Relaxed structures: TaGeSi

In TaGeSi, every Ge atom was replaced by C, Ti or Hf. Each began in the structure of TaGeSi, and the atoms and the lattice relaxed within its symmetry.

TaGeSi (P3212), relaxed in r2SCAN (VASP):
{"group": "P3_212", "cell": {"a": 4.876, "c": 6.652}, "sites": [["Ge", "3b", 0.505, 0.01, "5/6"], ["Si", "3b", 0.3463, 0.1731, 0.5], ["Ta", "3b", 0.164, 0.328, "5/6"]]}

TaCSi (P3212), unstable to distortion according to a learned potential, relaxed in PBE (GPAW):
{"group": "P3_212", "cell": {"a": 4.609, "c": 5.941}, "sites": [["C", "3b", 0.176, 0.3521, "5/6"], ["Si", "3b", 0.0449, 0.5224, 0.5], ["Ta", "3b", 0.3228, 0.1614, 0.5]]}

TaCSi (P3212), unstable to distortion according to a learned potential, relaxed in PBEsol (SIESTA):
{"group": "P3_212", "cell": {"a": 4.56, "c": 5.909}, "sites": [["C", "3b", 0.1744, 0.3487, "5/6"], ["Si", "3b", 0.0409, 0.5205, 0.5], ["Ta", "3b", 0.322, 0.161, 0.5]]}

TaTiSi (P3212), relaxed in PBE (GPAW):
{"group": "P3_212", "cell": {"a": 4.876, "c": 7.016}, "sites": [["Si", "3b", 0.0046, 0.5023, 0.5], ["Ta", "3b", 0.3441, 0.172, 0.5], ["Ti", "3b", 0.1702, 0.3404, "5/6"]]}

TaTiSi (P3212), relaxed in PBEsol (SIESTA):
{"group": "P3_212", "cell": {"a": 4.826, "c": 6.964}, "sites": [["Si", "3b", 0.0047, 0.5024, 0.5], ["Ta", "3b", 0.3429, 0.1714, 0.5], ["Ti", "3b", 0.1692, 0.3385, "5/6"]]}

TaHfSi (P3212), relaxed in PBE (GPAW):
{"group": "P3_212", "cell": {"a": 5.074, "c": 7.22}, "sites": [["Hf", "3b", 0.1705, 0.3411, "5/6"], ["Si", "3b", 0.5024, 0.0049, "5/6"], ["Ta", "3b", 0.3484, 0.1742, 0.5]]}

TaHfSi (P3212), relaxed in PBEsol (SIESTA):
{"group": "P3_212", "cell": {"a": 5.012, "c": 7.153}, "sites": [["Hf", "3b", 0.5038, 0.0076, "5/6"], ["Si", "3b", 0.3281, 0.1641, 0.5], ["Ta", "3b", 0.1607, 0.3215, "5/6"]]}
